Relaxed structures: CrRh2

The outermost plane of Rh on both faces of a (010) film of CrRh2 was replaced by Co, Ni or Ir. The film has 12 atoms in its cell. They relaxed, at the in-plane lattice that an earlier step gave it.

A (010) film of CrRh2, about 14 Å thick ({10-10} on the underlying hexagonal axes), relaxed in PBEsol (our DFT code):
12
Lattice="4.2192 0 0 0 2.6607 0 0 0 25.1707" pbc="T T F"
Rh 3.164 1.33 6.504
Cr 1.055 0 7.332
Rh 3.164 0 8.788
Rh 1.055 1.33 9.52
Cr 3.164 1.33 11.06
Rh 1.055 0 11.825
Rh 3.164 0 13.345
Cr 1.055 1.33 14.11
Rh 3.164 1.33 15.65
Rh 1.055 0 16.383
Cr 3.164 0 17.838
Rh 1.055 1.33 18.666

A (010) film of CrRh2, about 14 Å thick ({10-10} on the underlying hexagonal axes), relaxed in vdW-DF3-opt2 (Quantum ESPRESSO):
12
Lattice="4.2192 0 0 0 2.6607 0 0 0 25.1707" pbc="T T F"
Rh 3.164 1.33 6.423
Cr 1.055 0 7.279
Rh 3.164 0 8.739
Rh 1.055 1.33 9.493
Cr 3.164 1.33 11.038
Rh 1.055 0 11.817
Rh 3.164 0 13.353
Cr 1.055 1.33 14.133
Rh 3.164 1.33 15.677
Rh 1.055 0 16.432
Cr 3.164 0 17.891
Rh 1.055 1.33 18.748

A (010) film of CrRh2, about 14 Å thick ({10-10} on the underlying hexagonal axes), with Co for the outermost Rh, spin-polarized, relaxed in PBEsol (our DFT code) (doubtful):
12
Lattice="4.2192 0 0 0 2.6607 0 0 0 25.22" pbc="T T F"
Co 3.164 1.33 6.69
Cr 1.055 0 7.346
Rh 3.164 0 8.781
Rh 1.055 1.33 9.546
Cr 3.164 1.33 11.09
Rh 1.055 0 11.852
Rh 3.164 0 13.368
Cr 1.055 1.33 14.13
Rh 3.164 1.33 15.674
Rh 1.055 0 16.439
Cr 3.164 0 17.874
Co 1.055 1.33 18.53

A (010) film of CrRh2, about 14 Å thick ({10-10} on the underlying hexagonal axes), with Ni for the outermost Rh, spin-polarized, relaxed in PBEsol (our DFT code):
12
Lattice="4.2192 0 0 0 2.6607 0 0 0 25.22" pbc="T T F"
Ni 3.164 1.33 6.712
Cr 1.055 0 7.364
Rh 3.164 0 8.809
Rh 1.055 1.33 9.55
Cr 3.164 1.33 11.08
Rh 1.055 0 11.848
Rh 3.164 0 13.372
Cr 1.055 1.33 14.14
Rh 3.164 1.33 15.67
Rh 1.055 0 16.411
Cr 3.164 0 17.856
Ni 1.055 1.33 18.508

A (010) film of CrRh2, about 14 Å thick ({10-10} on the underlying hexagonal axes), with Ir for the outermost Rh, relaxed in PBEsol (our DFT code):
12
Lattice="4.2192 0 0 0 2.6607 0 0 0 25.22" pbc="T T F"
Ir 3.164 1.33 6.539
Cr 1.055 0 7.313
Rh 3.164 0 8.826
Rh 1.055 1.33 9.539
Cr 3.164 1.33 11.087
Rh 1.055 0 11.849
Rh 3.164 0 13.371
Cr 1.055 1.33 14.133
Rh 3.164 1.33 15.681
Rh 1.055 0 16.394
Cr 3.164 0 17.907
Ir 1.055 1.33 18.681

A (010) film of CrRh2, about 14 Å thick ({10-10} on the underlying hexagonal axes), with Ir for the outermost Rh, relaxed in vdW-DF3-opt2 (Quantum ESPRESSO):
12
Lattice="4.2192 0 0 0 2.6607 0 0 0 25.22" pbc="T T F"
Ir 3.164 1.33 6.459
Cr 1.055 0 7.263
Rh 3.164 0 8.78
Rh 1.055 1.33 9.512
Cr 3.164 1.33 11.065
Rh 1.055 0 11.841
Rh 3.164 0 13.379
Cr 1.055 1.33 14.155
Rh 3.164 1.33 15.707
Rh 1.055 0 16.44
Cr 3.164 0 17.957
Ir 1.055 1.33 18.761
